Monoclinic Au6In from first principles

This crystal was derived from Ag6Al (C2/m) by replacing Al by In, then replacing Ag by Au.

How was it computed?
r2SCAN: meta-GGA DFT (our DFT code), gave the structure
HISS: hybrid DFT (our DFT code), relaxed for itself
PBEsol: plane-wave DFT (our DFT code), relaxed for itself
PET-OMAD-S: machine-learned potential, relaxed for itself

Computing times, on virtual CPUs of a shared AMD EPYC server
Method | k-points | One run
r2SCAN (our DFT code) | 10×10×6 | 2 min on 1 CPU
PBEsol (our DFT code) | 10×10×6 | 81 s on 1 CPU
r2SCAN+SOC (our DFT code) | 10×10×6 | 71 s on 6 CPUs
HISS (our DFT code) | 8×8×5 | 43 s on 8 CPUs
PET-OMAD-S | n/a | under 1 s on 1 CPU
One run is the wall time to compute the 7-atom cell from scratch, at fixed geometry with those k-points, plus any analysis of its bands, orbitals and charges, which differs between methods.

HISS tends to make a metal's bands too wide and its moments too large, so a GGA is often nearer to measurement. HISS is a doubly range-separated hybrid on PBE, with exact exchange only at middle range. The density of states is a broadened average over interpolated bands, and can be 20% or more from the value at the Fermi level itself.

Where are the atoms?
Monoclinic, C2/m (No. 12), with a = 9.336 Å, b = 4.126 Å, c = 6.607 Å, β = 97.8°
In 2a (0, 0, 0)
Au 4i (0.146, 0, 0.425), 4i (0.718, 0, 0.142), 4i (0.434, 0, 0.290)

What does the calculation predict?
Property | r2SCAN | HISS | PBEsol | PET-OMAD-S
Formation energy (eV/atom) | −0.080 | n/a | −0.078 | −0.078
Volume per atom (Å³) | 18.01 | 17.93 | 17.51 | 17.44
Bulk modulus (GPa) | n/a | n/a | 155 | 144
Density of states within 0.4 eV of E_F (states/eV per atom) | 0.28 | 0.24 | 0.29 | n/a
Shear modulus (GPa) | n/a | n/a | 23 | 20
Debye temperature from elasticity (K) | n/a | n/a | 148 | 137

It has no band gap in r2SCAN. It has none in HISS either. VdW-DF2 in the program VASP has no result, as its relaxation didn't settle in 14 steps.

What is known of its stability?
At 0 K, r2SCAN finds no imaginary vibration at the zone centre.